Relaxed structures: CdAs2

In CdAs2, one As atom in 16 was replaced by Li, Mn or Cu. All runs used one cell of 24 atoms, in which the atoms and the lattice relaxed.

Li substituting for As in CdAs2 (I4122), 1 in 16, relaxed in r2SCAN:
24
Lattice="0 8.2618 4.5796 7.9652 -0.0225 4.6191 7.9652 0.0225 -4.6191" pbc="T T T"
As 10.085 0.366 -3.051
As 8.564 1.966 -1.917
As 9.954 3.478 -0.599
As 6.018 4.704 -0.581
Cd 8.011 0.032 -0.081
Cd 15.868 0.006 0.032
Li 3.66 2.068 0.568
As 11.576 2.068 0.568
Cd 8.011 4.104 1.216
As 9.954 0.659 1.734
As 5.956 7.771 1.798
Cd 11.896 4.149 2.334
Cd 3.559 4.617 2.269
As 7.507 6.199 2.857
As 8.564 2.171 3.052
Cd 3.559 7.782 3.445
Cd 11.896 8.25 3.381
As 5.956 4.627 3.916
As 10.085 3.77 4.186
As 12.479 6.28 5.114
As 4.514 6.096 5.22
Cd 7.903 4.108 5.722
As 6.018 7.695 6.296
As 7.537 6.177 7.476

Li substituting for As in CdAs2 (I4122), 1 in 16, relaxed in PBEsol:
24
Lattice="0 8.1688 4.5088 7.8325 -0.0324 4.5661 7.8325 0.0324 -4.5661" pbc="T T T"
As 9.943 0.356 -3.076
As 8.406 1.946 -1.928
As 9.783 3.458 -0.584
As 5.926 4.655 -0.582
Cd 7.867 0.054 -0.093
Cd 15.547 0.029 0.03
Li 3.78 2.046 0.556
As 11.426 2.046 0.556
Cd 7.867 4.039 1.206
As 9.783 0.635 1.697
As 5.84 7.72 1.797
Cd 3.44 4.562 2.188
Cd 11.703 4.089 2.31
As 7.42 6.131 2.811
As 8.406 2.147 3.041
Cd 11.703 8.173 3.312
Cd 3.44 7.7 3.433
As 5.84 4.541 3.825
As 9.943 3.737 4.189
As 12.236 6.226 5.033
As 4.404 6.003 5.154
Cd 7.714 4.031 5.649
As 5.926 7.607 6.204
As 7.468 6.098 7.377

Li substituting for As in CdAs2 (I4122), 1 in 16, relaxed in r2SCAN+rVV10:
24
Lattice="0 8.1909 4.5479 7.8724 -0.0293 4.5997 7.8724 0.0293 -4.5997" pbc="T T T"
As 9.983 0.38 -3.067
As 8.449 1.957 -1.917
As 9.839 3.459 -0.593
As 5.952 4.665 -0.584
Cd 7.922 0.033 -0.085
Cd 15.653 0.02 0.035
Li 3.753 2.051 0.562
As 11.468 2.051 0.562
Cd 7.922 4.07 1.209
As 9.839 0.644 1.717
As 5.873 7.726 1.8
Cd 3.468 4.579 2.217
Cd 11.752 4.114 2.322
As 7.433 6.147 2.836
As 8.449 2.146 3.041
Cd 11.752 8.18 3.35
Cd 3.468 7.715 3.455
As 5.873 4.567 3.872
As 9.983 3.723 4.191
As 12.317 6.234 5.081
As 4.445 6.03 5.191
Cd 7.78 4.053 5.689
As 5.952 7.629 6.256
As 7.48 6.118 7.436

Mn substituting for As in CdAs2 (I4122), 1 in 16, spin-polarized, relaxed in r2SCAN:
24
Lattice="0 7.865 4.5689 8.2729 -0.0536 4.662 8.2729 0.0536 -4.662" pbc="T T T"
As 10.358 0.05 -2.788
As 8.939 1.921 -1.875
Cd 12.577 0.11 -1.246
As 10.406 3.462 -0.646
As 6.303 4.432 -0.612
Cd 8.274 7.896 0.001
Mn 2.503 1.973 0.559
As 11.901 1.973 0.559
Cd 8.411 3.994 1.119
As 6.179 7.5 1.739
As 10.406 0.484 1.765
Cd 4.018 4.002 2.117
Cd 12.577 3.836 2.365
As 7.658 5.905 2.844
As 8.939 2.024 2.994
Cd 4.018 7.809 3.571
As 10.358 3.896 3.907
As 6.179 4.311 3.949
Cd 8.411 7.817 4.569
As 13.023 5.941 5.121
As 4.75 5.816 5.228
Cd 8.274 3.915 5.686
As 6.303 7.378 6.299
As 7.784 5.852 7.506

Mn substituting for As in CdAs2 (I4122), 1 in 16, spin-polarized, relaxed in PBEsol:
24
Lattice="0 7.7812 4.4816 8.1188 -0.0615 4.5874 8.1188 0.0615 -4.5874" pbc="T T T"
As 8.759 1.922 -1.861
Cd 12.42 0.145 -1.251
Cd 3.843 0.024 -0.795
As 10.254 3.465 -0.651
As 6.237 4.403 -0.572
Cd 8.051 7.839 0.029
Mn 2.194 1.953 0.547
As 11.741 1.953 0.547
Cd 8.35 3.989 1.122
As 10.254 0.441 1.744
As 10.214 7.784 1.716
As 6.014 7.489 1.764
Cd 3.843 3.882 1.888
Cd 12.42 3.761 2.345
As 7.513 5.844 2.788
As 8.759 1.984 2.955
As 6.014 4.199 3.811
As 10.214 3.903 3.86
Cd 8.35 7.698 4.453
As 12.753 5.91 5.02
As 4.634 5.716 5.143
Cd 8.051 3.848 5.546
As 6.237 7.284 6.148
As 7.732 5.782 7.375

Mn substituting for As in CdAs2 (I4122), 1 in 16, spin-polarized, relaxed in r2SCAN+rVV10:
24
Lattice="0 7.6878 4.5503 8.2822 -0.0504 4.6396 8.2822 0.0504 -4.6396" pbc="T T T"
As 8.959 1.879 -1.861
Cd 12.6 0.138 -1.274
As 10.423 3.433 -0.645
As 6.316 4.293 -0.595
Cd 8.273 7.728 0.02
Mn 2.48 1.928 0.558
As 11.901 1.928 0.558
Cd 8.437 3.919 1.106
As 6.172 7.385 1.737
As 10.423 0.424 1.76
As 10.367 7.682 1.78
Cd 4.034 3.882 2.089
Cd 12.6 3.718 2.39
As 7.635 5.772 2.833
As 8.959 1.978 2.976
Cd 4.034 7.662 3.576
As 10.367 3.862 3.886
As 6.172 4.16 3.929
Cd 8.437 7.625 4.56
As 13.042 5.819 5.09
As 4.76 5.675 5.215
Cd 8.273 3.816 5.645
As 6.316 7.252 6.261
As 7.789 5.722 7.472

Cu substituting for As in CdAs2 (I4122), 1 in 16, relaxed in r2SCAN:
24
Lattice="0 7.9372 4.5715 8.158 -0.0508 4.6586 8.158 0.0508 -4.6586" pbc="T T T"
Cd 8.126 0.076 -4.592
As 10.286 0.192 -2.915
As 8.8 1.908 -1.867
Cd 12.351 0.068 -1.222
As 10.245 3.452 -0.638
As 6.206 4.495 -0.622
Cd 8.23 0.01 -0.005
Cu 2.783 1.991 0.561
As 11.78 1.991 0.561
Cd 8.23 3.971 1.126
As 10.245 0.529 1.759
As 6.106 7.543 1.77
Cd 3.842 4.129 2.122
Cd 12.351 3.913 2.343
As 7.623 5.959 2.846
As 8.8 2.073 2.988
Cd 3.842 7.789 3.57
As 6.106 4.375 3.923
As 10.286 3.789 4.036
As 12.835 6.002 5.133
As 4.677 5.865 5.218
Cd 8.126 3.905 5.713
As 6.206 7.423 6.315
As 7.709 5.908 7.505

Cu substituting for As in CdAs2 (I4122), 1 in 16, relaxed in PBEsol:
24
Lattice="0 7.819 4.5011 8.0537 -0.0613 4.6064 8.0537 0.0613 -4.6064" pbc="T T T"
As 10.155 0.114 -2.9
As 8.69 1.879 -1.864
Cd 12.218 0.087 -1.232
As 10.136 3.438 -0.636
As 6.149 4.433 -0.616
Cd 8.144 0.018 0
Cd 16.025 0.064 0.071
Cu 2.648 1.962 0.549
As 11.672 1.962 0.549
Cd 8.144 3.907 1.099
As 10.136 0.487 1.735
As 6.018 7.485 1.773
Cd 3.765 4.043 2.02
Cd 12.218 3.838 2.331
As 7.554 5.872 2.8
As 8.69 2.045 2.963
Cd 3.765 7.7 3.58
As 6.018 4.258 3.827
As 10.155 3.811 3.999
As 4.598 5.746 5.148
As 12.652 5.937 5.058
Cd 7.971 3.8 5.634
As 6.149 7.311 6.216
As 7.671 5.811 7.406

Cu substituting for As in CdAs2 (I4122), 1 in 16, relaxed in r2SCAN+rVV10:
24
Lattice="0 7.7965 4.5484 8.1372 -0.0531 4.6407 8.1372 0.0531 -4.6407" pbc="T T T"
Cd 8.087 0.099 -4.567
As 10.256 0.145 -2.906
As 8.784 1.876 -1.857
Cd 12.329 0.085 -1.239
As 10.226 3.429 -0.637
As 6.197 4.393 -0.616
Cd 8.222 0.002 0.004
Cu 2.749 1.956 0.557
As 11.749 1.956 0.557
Cd 8.222 3.909 1.11
As 10.226 0.483 1.751
As 6.082 7.454 1.769
Cd 3.833 4.042 2.091
Cd 12.329 3.827 2.353
As 7.591 5.854 2.831
As 8.784 2.035 2.971
Cd 3.833 7.666 3.571
As 6.082 4.254 3.893
As 10.256 3.766 4.02
As 12.804 5.908 5.105
As 4.667 5.747 5.198
Cd 8.087 3.812 5.681
As 6.197 7.315 6.278
As 7.698 5.801 7.472
